Computed properties of NbWTe5 (P21/m)

This crystal was built from NbCrSe5 (P21/m) by replacing Cr by W, then replacing Se by Te.

Method
r2SCAN+rVV10: meta-GGA DFT (VASP), gave the structure
HSE06: hybrid DFT (VASP), at the r2SCAN+rVV10 geometry
rev-vdW-DF2: plane-wave DFT (VASP), relaxed for itself

Computing times, on virtual CPUs of a shared Intel Xeon server
Method | k-points | One run
r2SCAN+rVV10 (VASP) | 4×9×3 | 4.3 min on 8 CPUs
rev-vdW-DF2 (VASP) | 4×9×3 | 2.6 min on 6 CPUs
TM (VASP) | 4×9×3 | 6.5 min on 4 CPUs
HSE06 (VASP) | 4×10×4 | 74 min on 16 CPUs
One run is the wall time to compute the 14-atom cell from scratch, at fixed geometry with those k-points, plus any analysis of its bands, orbitals and charges, which differs between methods. HSE06 (VASP) takes its exact exchange from every second k-point along each axis.

HSE06 tends to make a metal's bands too wide and its moments too large, so a GGA is often nearer to measurement. The density of states is a broadened average over interpolated bands, and can be 20% or more from the value at the Fermi level itself.

Properties
Formation energy (eV/atom): r2SCAN+rVV10 gives −0.249, rev-vdW-DF2 gives −0.199
Volume per atom (Å³): r2SCAN+rVV10 gives 27.59, rev-vdW-DF2 gives 26.96
Density of states within 0.4 eV of E_F (states/eV per atom): r2SCAN+rVV10 gives 0.37, HSE06 gives 0.27, rev-vdW-DF2 gives 0.44

It has no band gap in r2SCAN+rVV10, and the states at the Fermi level are mainly Te p, Nb d and W d. It has none in HSE06 either.

Structure
Monoclinic, P21/m (No. 11), with a = 10.289 Å, b = 3.660 Å, c = 10.962 Å, β = 110.7°
W 2e (0.0293, 3/4, 0.4113)
Te 2e (0.0075, 3/4, 0.1399), 2e (0.8193, 1/4, 0.3325), 2e (0.6672, 1/4, 0.0049), 2e (0.4346, 3/4, 0.2634), 2e (0.2356, 1/4, 0.4025)
Nb 2e (0.2162, 1/4, 0.1284)